Relaxed structures: La3CuO6

One point defect at a time was put into La3CuO6: O vacancy (site 2 of 4); O vacancy (site 4 of 4); La interstitial. The perfect cell has 40 atoms. Its lattice was held, and the atoms relaxed.

La3CuO6 (Cmc21), spin-polarized, relaxed in r2SCAN:
{"group": "Cmc2_1", "cell": {"a": 9.367, "b": 11.781, "c": 5.731}, "sites": [["Cu", "4a", 0, 0.311, 0.9305], ["La", "4a", 0, 0.1057, 0.498], ["La", "8b", 0.1941, 0.3924, 0.4619], ["O", "4a", 0, 0.2866, 0.2551], ["O", "4a", 0, 0.4522, 0.7667], ["O", "8b", 0.1498, 0.2423, 0.7583], ["O", "8b", 0.1591, 0.0109, 0.2261]]}

La3CuO6 (Cmc21), spin-polarized, relaxed in PBEsol:
{"group": "Cmc2_1", "cell": {"a": 9.289, "b": 11.675, "c": 5.684}, "sites": [["Cu", "4a", 0, 0.1883, 0.432], ["La", "4a", 0, 0.3941, 0.9998], ["La", "8b", 0.1938, 0.1075, 0.9621], ["O", "4a", 0, 0.0457, 0.2634], ["O", "4a", 0, 0.2134, 0.757], ["O", "8b", 0.1509, 0.2583, 0.2562], ["O", "8b", 0.1587, 0.4891, 0.7271]]}

La3CuO6 (Cmc21), spin-polarized, relaxed in HSE06:
{"group": "Cmc2_1", "cell": {"a": 9.36, "b": 11.779, "c": 5.717}, "sites": [["Cu", "4a", 0, 0.3101, 0.9286], ["La", "4a", 0, 0.105, 0.4974], ["La", "8b", 0.1944, 0.392, 0.4622], ["O", "4a", 0, 0.2874, 0.2576], ["O", "4a", 0, 0.45, 0.7653], ["O", "8b", 0.1492, 0.2419, 0.7584], ["O", "8b", 0.1594, 0.0106, 0.2264]]}

A neutral O vacancy (site 2 of 4) in La3CuO6 (Cmc21), 40-atom cell, spin-polarized, relaxed in r2SCAN:
39
Lattice="-9.3668 0 0 4.6834 -5.8905 5.731 4.6834 5.8905 5.731" pbc="T T T"
O -7.825 -0.101 1.555
O -1.542 -0.101 1.555
La 0 1.251 2.847
La -6.58 -1.325 3.14
La -2.787 -1.325 3.14
Cu -4.683 2.246 3.268
O -4.683 0.452 3.978
O 0 3.341 4.149
O -1.456 -2.763 4.286
O 1.456 -2.763 4.286
O -4.683 -2.536 4.321
O -3.296 3.041 4.287
O 3.296 3.041 4.287
O -1.473 0.16 4.448
O 1.473 0.16 4.448
La 0 -1.229 5.715
La 4.683 4.643 5.765
La -1.929 -4.451 5.857
La 1.929 -4.451 5.857
Cu 0 3.151 5.95
La -2.875 1.282 5.985
La 2.875 1.282 5.985
Cu 4.683 -2.113 6.148
O 0 -3.645 7.118
O -3.302 -2.953 7.139
O 3.302 -2.953 7.139
O 4.683 -0.44 7.077
O 4.683 2.563 7.144
O -1.393 2.867 7.152
O 1.393 2.867 7.152
O -1.498 -0.14 7.299
O 1.498 -0.14 7.299
La 0 1.242 8.593
La 2.874 -1.234 8.869
La 6.492 -1.234 8.869
Cu 4.683 2.051 8.974
O 4.683 0.506 10.102
O 1.463 0.143 10.15
O 7.903 0.143 10.15

A neutral O vacancy (site 2 of 4) in La3CuO6 (Cmc21), 40-atom cell, spin-polarized, relaxed in PBEsol:
39
Lattice="-9.289 0 0 4.6445 -5.8375 5.6844 4.6445 5.8375 5.6844" pbc="T T T"
O -7.763 -0.098 1.542
O -1.526 -0.098 1.542
La 0 1.246 2.819
La -6.512 -1.303 3.108
La -2.777 -1.303 3.108
Cu -4.644 2.225 3.242
O -4.644 0.386 3.867
O 0 3.323 4.109
O -1.437 -2.742 4.249
O 1.437 -2.742 4.249
O -4.644 -2.51 4.268
O -3.264 3.029 4.279
O 3.264 3.029 4.279
O -1.461 0.153 4.412
O 1.461 0.153 4.412
La 0 -1.215 5.667
La 4.644 4.604 5.711
La -1.916 -4.411 5.822
La 1.916 -4.411 5.822
La -2.853 1.267 5.937
La 2.853 1.267 5.937
Cu 0 3.112 5.893
Cu 4.644 -2.088 6.088
O 4.644 -0.386 7.017
O 0 -3.626 7.057
O -3.26 -2.938 7.104
O 3.26 -2.938 7.104
O 4.644 2.544 7.093
O -1.385 2.831 7.106
O 1.385 2.831 7.106
O -1.481 -0.137 7.236
O 1.481 -0.137 7.236
La 0 1.235 8.523
La 2.85 -1.223 8.791
La 6.439 -1.223 8.791
Cu 4.644 2.043 8.907
O 4.644 0.495 10.033
O 1.45 0.145 10.068
O 7.839 0.145 10.068

A neutral O vacancy (site 2 of 4) in La3CuO6 (Cmc21), 40-atom cell, spin-polarized, relaxed in HSE06:
39
Lattice="-9.3603 0 0 4.6801 -5.8895 5.7174 4.6801 5.8895 5.7174" pbc="T T T"
O -7.817 -0.103 1.55
O -1.544 -0.103 1.55
La 0 1.246 2.833
La -6.587 -1.333 3.138
La -2.774 -1.333 3.138
Cu -4.68 2.249 3.271
O -4.68 0.47 3.993
O 0 3.338 4.129
O -1.454 -2.748 4.293
O 1.454 -2.748 4.293
O -4.68 -2.521 4.292
O -3.3 3.044 4.274
O 3.3 3.044 4.274
O -1.47 0.168 4.436
O 1.47 0.168 4.436
La 0 -1.212 5.694
La 4.68 4.648 5.747
La -1.922 -4.454 5.84
La 1.922 -4.454 5.84
Cu 0 3.152 5.944
La -2.869 1.29 5.973
La 2.869 1.29 5.973
Cu 4.68 -2.117 6.137
O 0 -3.694 7.106
O -3.305 -2.957 7.112
O 3.305 -2.957 7.112
O 4.68 -0.468 7.068
O 4.68 2.553 7.115
O -1.399 2.863 7.133
O 1.399 2.863 7.133
O -1.499 -0.135 7.281
O 1.499 -0.135 7.281
La 0 1.239 8.574
La 2.871 -1.238 8.845
La 6.49 -1.238 8.845
Cu 4.68 2.072 8.965
O 1.467 0.14 10.122
O 7.894 0.14 10.122
O 4.68 0.514 10.076

A neutral O vacancy (site 4 of 4) in La3CuO6 (Cmc21), 40-atom cell, spin-polarized, relaxed in r2SCAN:
39
Lattice="-9.3668 0 0 4.6834 -5.8905 5.731 4.6834 5.8905 5.731" pbc="T T T"
O -4.613 -0.545 1.345
O -1.517 -0.059 1.514
O -7.906 -0.099 1.723
La -0.111 1.351 2.749
La -6.447 -1.471 2.971
La -2.837 -1.279 3.052
Cu -4.75 2.18 3.291
O -3.331 3.027 4.216
O -0.075 3.328 4.216
O -1.469 -2.9 4.315
O -4.617 -2.544 4.259
O -4.776 0.544 4.251
O 3.202 2.985 4.288
O -1.334 0.142 4.41
O 1.543 -2.46 4.532
La 4.637 4.663 5.732
La -0.132 -1.411 5.814
La 1.796 -4.546 5.855
La -2.754 1.323 5.949
La -1.811 -4.685 5.967
Cu 0.261 3.776 6.024
Cu 4.673 -2.181 6.092
La 3.029 1.311 6.085
O -3.274 -3.008 7.073
O 3.311 -3.032 7.132
O 4.651 -0.543 7.092
O 1.496 -0.131 7.131
O 4.727 2.554 7.107
O 1.535 2.857 7.147
O -0.049 -3.408 7.16
O -1.517 -0.175 7.307
O -1.46 2.71 7.262
La 0.029 1.237 8.537
La 2.849 -1.271 8.809
La 6.445 -1.243 8.833
Cu 4.467 2.116 8.924
O 4.661 0.53 9.946
O 7.876 0.149 10.13
O 1.474 0.079 10.176

A neutral O vacancy (site 4 of 4) in La3CuO6 (Cmc21), 40-atom cell, spin-polarized, relaxed in PBEsol:
39
Lattice="-9.289 0 0 4.6445 -5.8375 5.6844 4.6445 5.8375 5.6844" pbc="T T T"
O -4.561 -0.533 1.327
O -1.499 -0.063 1.499
O -7.839 -0.104 1.699
La -0.11 1.344 2.717
La -6.389 -1.445 2.95
La -2.814 -1.261 3.032
Cu -4.715 2.158 3.257
O -4.579 -2.521 4.208
O -4.754 0.499 4.205
O -3.293 3.005 4.2
O -0.082 3.303 4.182
O -1.463 -2.871 4.281
O 3.159 2.971 4.288
O -1.328 0.138 4.373
O 1.526 -2.446 4.481
La 4.599 4.615 5.677
La 1.787 -4.505 5.814
La -0.128 -1.393 5.763
La -1.803 -4.639 5.917
La -2.737 1.31 5.898
Cu 4.634 -2.147 6.034
La 3.016 1.292 6.037
Cu 0.241 3.711 5.982
O -3.232 -2.989 7.03
O -0.05 -3.384 7.086
O 3.255 -3.014 7.094
O 4.612 -0.499 7.051
O 1.477 -0.13 7.07
O 4.704 2.541 7.054
O 1.529 2.826 7.104
O -1.5 -0.167 7.243
O -1.428 2.699 7.182
La 0.029 1.226 8.467
La 2.822 -1.259 8.732
La 6.396 -1.239 8.76
Cu 4.451 2.098 8.854
O 4.615 0.515 9.881
O 7.812 0.149 10.041
O 1.454 0.083 10.085

A neutral O vacancy (site 4 of 4) in La3CuO6 (Cmc21), 40-atom cell, spin-polarized, relaxed in HSE06:
39
Lattice="-9.3603 0 0 4.6801 -5.8895 5.7174 4.6801 5.8895 5.7174" pbc="T T T"
O -4.632 -0.557 1.361
O -1.523 -0.069 1.504
O -7.899 -0.087 1.724
La -0.125 1.345 2.733
La -6.448 -1.488 2.949
La -2.83 -1.301 3.044
Cu -4.745 2.192 3.295
O -4.632 -2.536 4.233
O -3.323 3.031 4.198
O -0.055 3.324 4.191
O -1.476 -2.881 4.325
O -4.773 0.585 4.269
O 3.216 2.997 4.282
O -1.332 0.141 4.395
O 1.5 -2.502 4.472
La 4.642 4.673 5.713
La 1.784 -4.562 5.844
La -0.128 -1.409 5.801
La -1.808 -4.675 5.948
La -2.747 1.321 5.926
Cu 0.232 3.765 6.033
Cu 4.663 -2.182 6.081
La 3.037 1.336 6.092
O -0.053 -3.401 7.131
O -3.292 -3.012 7.055
O 3.305 -3.035 7.095
O 4.648 -0.571 7.082
O 1.505 -0.131 7.108
O 4.733 2.552 7.09
O 1.528 2.843 7.132
O -1.459 2.7 7.237
O -1.517 -0.177 7.283
La 0.026 1.228 8.512
La 2.853 -1.272 8.784
La 6.441 -1.241 8.809
Cu 4.527 2.174 8.965
O 4.677 0.531 9.925
O 1.484 0.076 10.145
O 7.87 0.143 10.105

A neutral La interstitial in La3CuO6 (Cmc21), 40-atom cell, spin-polarized, relaxed in r2SCAN:
41
Lattice="-9.3668 0 0 4.6834 -5.8905 5.731 4.6834 5.8905 5.731" pbc="T T T"
O -4.899 -0.524 1.516
O -1.564 -0.14 1.571
O -7.917 0.044 1.616
La 2.334 -1.765 2.896
La -0.213 1.292 2.899
La -6.101 1.374 2.954
Cu -3.464 2.376 3.009
La -3.014 -1.233 3.077
O -1.989 -3.399 3.549
O -4.21 0.825 4.054
O -4.916 -2.422 4.297
O 0.072 3.361 4.309
O 3.157 3.124 4.445
O 1.141 -2.853 4.47
O -1.349 -0.067 4.484
O 1.812 0.222 4.494
O -2.922 3.223 4.581
La -2.046 -4.369 5.626
La 4.634 4.663 5.717
La 0.213 -1.15 5.921
La 1.692 -4.659 5.966
Cu 4.866 -1.937 6.039
La -2.788 1.233 5.978
Cu -0.104 3.816 6.108
La 2.932 1.498 6.311
O 1.321 2.995 7.048
O 4.757 -0.364 7.097
O -1.316 2.746 7.092
O -0.047 -3.353 7.163
O -3.311 -2.954 7.196
O 5.011 2.78 7.3
O -1.389 -0.141 7.374
O 1.569 0.004 7.389
O 2.759 -3.123 7.62
La 0.043 1.342 8.661
La 6.492 -1.157 8.885
La 2.996 -1.129 8.946
Cu 4.58 2.023 8.987
O 4.587 0.462 10.092
O 1.382 0.109 10.202
O 7.845 0.268 10.169

A neutral La interstitial in La3CuO6 (Cmc21), 40-atom cell, spin-polarized, relaxed in PBEsol (doubtful):
41
Lattice="-9.289 0 0 4.6445 -5.8375 5.6844 4.6445 5.8375 5.6844" pbc="T T T"
O -4.86 -0.475 1.516
O -1.545 -0.142 1.561
O -7.854 0.047 1.582
La 2.305 -1.743 2.871
La -0.204 1.276 2.879
La -6.052 1.373 2.91
Cu -3.426 2.328 2.992
La -3.001 -1.21 3.052
O -1.973 -3.379 3.499
O -4.189 0.818 4.043
O -4.888 -2.379 4.258
O 0.074 3.334 4.262
O 1.106 -2.838 4.43
O -1.35 -0.064 4.449
O 1.773 0.224 4.445
O 3.122 3.099 4.415
O -2.899 3.198 4.555
La -2.018 -4.334 5.576
La 4.595 4.625 5.665
La 1.674 -4.622 5.927
La 0.2 -1.141 5.868
La -2.766 1.221 5.943
Cu 4.854 -1.941 5.989
Cu -0.106 3.803 6.048
La 2.904 1.487 6.248
O 1.313 2.958 7.019
O -0.037 -3.307 7.1
O 4.733 -0.356 7.057
O -1.316 2.722 7.053
O -3.249 -2.935 7.17
O 4.973 2.766 7.238
O -1.371 -0.133 7.318
O 1.551 0.003 7.319
O 2.746 -3.109 7.555
La 0.045 1.338 8.585
La 6.435 -1.143 8.82
La 2.964 -1.125 8.859
Cu 4.558 1.961 8.884
O 4.543 0.438 10.017
O 1.376 0.106 10.108
O 7.789 0.266 10.093
